Crystal record: InSb2Te4 (R-3m)

The starting structure is a calculated one from the Alexandria database (agm002155065).

Structure relaxed by r2SCAN+D3(BJ) in the program VASP.

Computing times, on virtual CPUs of a shared Intel Xeon server
Method | k-points | One run
r2SCAN+D3(BJ) (VASP) | 9×9×9 | 2.5 min on 6 CPUs
r2SCAN (VASP) | 9×9×9 | 5.7 min on 2 CPUs
MS-PBEl (VASP) | 9×9×9 | 5.4 min on 2 CPUs
HSE06+D3(BJ) (VASP) | 8×8×8 | 43 min on 16 CPUs
HSE03 (VASP) | 8×8×8 | 40 min on 16 CPUs
One run is the wall time to compute the 7-atom cell from scratch, at fixed geometry with those k-points, plus any analysis of its bands, orbitals and charges, which differs between methods. HSE06+D3(BJ) (VASP) takes its exact exchange from every second k-point along each axis. HSE03 (VASP) takes its exact exchange from every second k-point along each axis.

The density of states is a broadened average over interpolated bands, and can be 20% or more from the value at the Fermi level itself.

The crystal is trigonal (R-3m). Its primitive cell in POSCAR format:
InSb2Te4
1.0
-2.1514 3.7263 0
2.1514 3.7263 0
-2.1514 -1.2421 -13.7221
In Sb Te
1 2 4
Direct
0 0 0
0.4254 0.1492 0.7238
0.5746 0.8508 0.2762
0.1333 0.7334 0.6001
0.8667 0.2666 0.3999
0.2894 0.4213 0.1319
0.7106 0.5787 0.8681

Formation energy (eV/atom): r2SCAN+D3(BJ) gives −0.193
Volume per atom (Å³): r2SCAN+D3(BJ) gives 31.43
Density of states at E_F (states/eV per atom): r2SCAN+D3(BJ) gives 0.42

It has no band gap in r2SCAN+D3(BJ), and the states at the Fermi level are mainly Te p and In s. It has none in HSE06+D3(BJ) or HSE03 either.